Relaxed structures: WMo2S2Se4

Sheets with different numbers of layers were taken from layered WMo2S2Se4, stacked as in the bulk. Each sheet stands free in vacuum, and its atoms and in-plane lattice relaxed.

A sheet of WMo2S2Se4 (Cm), 1 layer, relaxed in PBE+D3(BJ) (VASP):
9
Lattice="8.5663 0.0001 0 -0.614 3.1848 0 0 0 16.3826" pbc="T T F"
Se 3.643 0.702 6.503
Se 6.137 2.835 6.5
S 0.617 1.771 6.64
Mo 1.798 0.347 8.191
W 7.391 1.425 8.191
Mo 4.272 2.475 8.191
S 0.617 1.771 9.743
Se 3.643 0.702 9.88
Se 6.137 2.835 9.883

A sheet of WMo2S2Se4 (Cm), 2 layers, relaxed in PBE+D3(BJ) (VASP):
18
Lattice="8.5651 0 0 -0.614 3.1844 0 0 0 22.6351" pbc="T T F"
Se 3.639 0.702 6.483
Se 6.144 2.836 6.486
S 0.618 1.77 6.632
Mo 1.8 0.347 8.183
W 7.391 1.425 8.184
Mo 4.272 2.475 8.167
S 0.619 1.771 9.734
Se 3.655 0.705 9.854
Se 6.127 2.833 9.867
Se 2.469 2.127 12.774
Se 7.943 3.183 12.772
S 5.52 1.064 12.902
W 3.73 0.719 14.458
Mo 0.61 1.769 14.464
Mo 6.091 2.826 14.452
S 5.525 1.065 16.004
Se 7.929 3.18 16.148
Se 2.478 2.129 16.152
